Crystal record: Pb2SiC (P-6m2)

Pb2SiC was built from Ge2SiC (P-6m2; itself made from C by substitution) by replacing Ge by Pb.

How was it computed?
The geometry is from rev-vdW-DF2 (VASP, 520 eV cutoff) under symmetry constraints. Single-point runs followed with r2SCAN+rVV10 (VASP).

Computing times, on virtual CPUs of a shared server
Method | k-points | One run
rev-vdW-DF2 (VASP) | 11×11×5 | 2.2 min on 1 CPU
r2SCAN+rVV10 (VASP) | 11×11×5 | 5.5 min on 2 CPUs
One run is the wall time to compute the 4-atom cell from scratch, at fixed geometry with those k-points, plus any analysis of its bands, orbitals and charges, which differs between methods.

A machine-learned potential finds that this structure, once disturbed, distorts and gains at least 902 meV per atom. The density of states is a broadened average over interpolated bands, and can be 20% or more from the value at the Fermi level itself. The formation energy's elemental references include diamond-cubic C. The Fermi velocity is from interpolated bands, which at times puts it 10 to 20% too low.

Where are the atoms?
The crystal is hexagonal (P-6m2). Its primitive cell in POSCAR format:
Pb2SiC
1.0
4.2712 0 0
-2.1356 3.699 0
0 0 6.9426
C Si Pb
1 1 2
Direct
0.3333 0.6667 0.5
0 0 0
0.6667 0.3333 0
0.6667 0.3333 0.5

What does the calculation predict?
Method | Formation energy (eV/atom) | Volume per atom (Å³) | Density of states at E_F (states/eV per atom) | Mean Fermi velocity (10⁵ m/s)
rev-vdW-DF2 | 1.697 | 27.42 | 0.77 | 3.9
r2SCAN+rVV10 | n/a | n/a | 0.68 | 4.1

It has no band gap in rev-vdW-DF2. Local-orbital LDA in the program CP2K disagrees on the volume per atom, giving 24.89 Å³.

What is known of its stability?
At 0 K, local-orbital LDA in the program CP2K finds it unstable, with imaginary vibration at the zone centre (down to 207i cm⁻¹). In rev-vdW-DF2 it is unstable against its elements.